Relaxed structures: Zn7S2Te5

In Zn7S2Te5, every Zn atom was replaced by Cd or Hg. Each began in the structure of Zn7S2Te5, and the atoms and the lattice relaxed within its symmetry.

Zn7S2Te5 (R3m), relaxed in r2SCAN+rVV10 (our DFT code):
{"group": "R3m", "cell": {"a": 4.167, "c": 71.326}, "sites": [["S", "3a", 0, 0, 0.1055], ["S", "3a", 0, 0, 0.6807], ["Te", "3a", 0, 0, 0.251], ["Te", "3a", 0, 0, 0.3927], ["Te", "3a", 0, 0, 0.5342], ["Te", "3a", 0, 0, 0.8175], ["Te", "3a", 0, 0, 0.9679], ["Zn", "3a", 0, 0, 0.0729], ["Zn", "3a", 0, 0, 0.2144], ["Zn", "3a", 0, 0, 0.3558], ["Zn", "3a", 0, 0, 0.4976], ["Zn", "3a", 0, 0, 0.6481], ["Zn", "3a", 0, 0, 0.7806], ["Zn", "3a", 0, 0, 0.9312]]}

Zn7S2Te5 (R3m), relaxed in LDA (CP2K):
{"group": "R3m", "cell": {"a": 4.127, "c": 70.621}, "sites": [["S", "3a", 0, 0, 0.1055], ["S", "3a", 0, 0, 0.6808], ["Te", "3a", 0, 0, 0.2511], ["Te", "3a", 0, 0, 0.3927], ["Te", "3a", 0, 0, 0.5342], ["Te", "3a", 0, 0, 0.8174], ["Te", "3a", 0, 0, 0.9679], ["Zn", "3a", 0, 0, 0.0729], ["Zn", "3a", 0, 0, 0.2144], ["Zn", "3a", 0, 0, 0.3558], ["Zn", "3a", 0, 0, 0.4975], ["Zn", "3a", 0, 0, 0.6482], ["Zn", "3a", 0, 0, 0.7804], ["Zn", "3a", 0, 0, 0.9313]]}

Cd7S2Te5 (R3m), relaxed in PBEsol (our DFT code):
{"group": "R3m", "cell": {"a": 4.454, "c": 76.512}, "sites": [["Cd", "3a", 0, 0, 0.0688], ["Cd", "3a", 0, 0, 0.2194], ["Cd", "3a", 0, 0, 0.3519], ["Cd", "3a", 0, 0, 0.5024], ["Cd", "3a", 0, 0, 0.6441], ["Cd", "3a", 0, 0, 0.7856], ["Cd", "3a", 0, 0, 0.9271], ["S", "3a", 0, 0, 0.319], ["S", "3a", 0, 0, 0.8942], ["Te", "3a", 0, 0, 0.0323], ["Te", "3a", 0, 0, 0.1827], ["Te", "3a", 0, 0, 0.4659], ["Te", "3a", 0, 0, 0.6074], ["Te", "3a", 0, 0, 0.7491]]}

Cd7S2Te5 (R3m), relaxed in r2SCAN+rVV10 (our DFT code):
{"group": "R3m", "cell": {"a": 4.472, "c": 76.852}, "sites": [["Cd", "3a", 0, 0, 0.0728], ["Cd", "3a", 0, 0, 0.2144], ["Cd", "3a", 0, 0, 0.3558], ["Cd", "3a", 0, 0, 0.4975], ["Cd", "3a", 0, 0, 0.6482], ["Cd", "3a", 0, 0, 0.7805], ["Cd", "3a", 0, 0, 0.9313], ["S", "3a", 0, 0, 0.1058], ["S", "3a", 0, 0, 0.6811], ["Te", "3a", 0, 0, 0.2509], ["Te", "3a", 0, 0, 0.3925], ["Te", "3a", 0, 0, 0.534], ["Te", "3a", 0, 0, 0.8172], ["Te", "3a", 0, 0, 0.9678]]}

Cd7S2Te5 (R3m), relaxed in LDA (CP2K):
{"group": "R3m", "cell": {"a": 4.431, "c": 76.033}, "sites": [["Cd", "3a", 0, 0, 0.0688], ["Cd", "3a", 0, 0, 0.2194], ["Cd", "3a", 0, 0, 0.352], ["Cd", "3a", 0, 0, 0.5024], ["Cd", "3a", 0, 0, 0.6441], ["Cd", "3a", 0, 0, 0.7856], ["Cd", "3a", 0, 0, 0.9272], ["S", "3a", 0, 0, 0.3189], ["S", "3a", 0, 0, 0.8942], ["Te", "3a", 0, 0, 0.0323], ["Te", "3a", 0, 0, 0.1827], ["Te", "3a", 0, 0, 0.4659], ["Te", "3a", 0, 0, 0.6074], ["Te", "3a", 0, 0, 0.7491]]}
